Crystal record: CsRbK2Cd4As4 (C2/m)

This crystal was derived from RbKCd2As2 (P-3m1) by replacing 50% of the Rb by Cs in an ordered pattern.

PBEsol: plane-wave DFT (our DFT code), gave the structure
HSE06: hybrid DFT (our DFT code), relaxed for itself
PET-OMAD-S: machine-learned potential, relaxed for itself
r2SCAN: meta-GGA DFT (VASP), relaxed for itself

Computing times, on virtual CPUs of a shared AMD EPYC server
Method | k-points | One run
PBEsol (our DFT code) | 5×5×5 | 1.7 min on 1 CPU
r2SCAN (VASP) | 5×5×5 | not given
HSE06 (our DFT code) | 4×4×4 | 92 s on 6 CPUs
HSE12 (our DFT code) | 4×4×4 | 1.8 min on 6 CPUs
PET-OMAD-S | n/a | under 1 s on 1 CPU
One run is the wall time to compute the 12-atom cell from scratch, at fixed geometry with those k-points, plus any analysis of its bands, orbitals and charges, which differs between methods. Semilocal runs correct the energies, forces and stresses of HSE06 (our DFT code) and HSE12 (our DFT code) for a coarse k-mesh, and a single run's time leaves them out.

The HSE06 k-mesh is coarse, which can put its gap about 0.1 eV off.

Property | PBEsol | HSE06 | PET-OMAD-S | r2SCAN
Band gap (eV) | 0.00 | 0.42 | n/a | 0.18
Formation energy (eV/atom) | −0.376 | −0.479 | −0.385 | −0.529
Volume per atom (Å³) | 31.05 | 32.26 | 31.16 | 31.81
Bulk modulus (GPa) | 28 | n/a | 28 | 29
Harmonic-mean electron mass (m_e) | n/a | 0.041 | n/a | n/a
Harmonic-mean hole mass (m_e) | n/a | 0.08 | n/a | n/a
Shear modulus (GPa) | 17 | n/a | 17 | 19
Debye temperature from elasticity (K) | 202 | n/a | 204 | 212

It has no band gap in PBEsol. GAM in the program VASP disagrees on the volume per atom, giving 35.39 Å³.

At 0 K, PBEsol finds no imaginary vibration at the zone centre.

data_CsRbK2Cd4As4
_symmetry_space_group_name_H-M 'C2/m'
_symmetry_Int_Tables_number 12
_cell_length_a 22.453
_cell_length_b 4.53
_cell_length_c 7.809
_cell_angle_alpha 90
_cell_angle_beta 110.25
_cell_angle_gamma 90
loop_
_atom_site_label
_atom_site_fract_x
_atom_site_fract_y
_atom_site_fract_z
K1 0.25 0 0.249
As1 0.1298 0 0.4637
As2 0.3681 0 0.0358
Cs1 0 0 0
Rb1 0 0.5 0.5
Cd1 0.633 0 0.3007
Cd2 0.1332 0 0.8004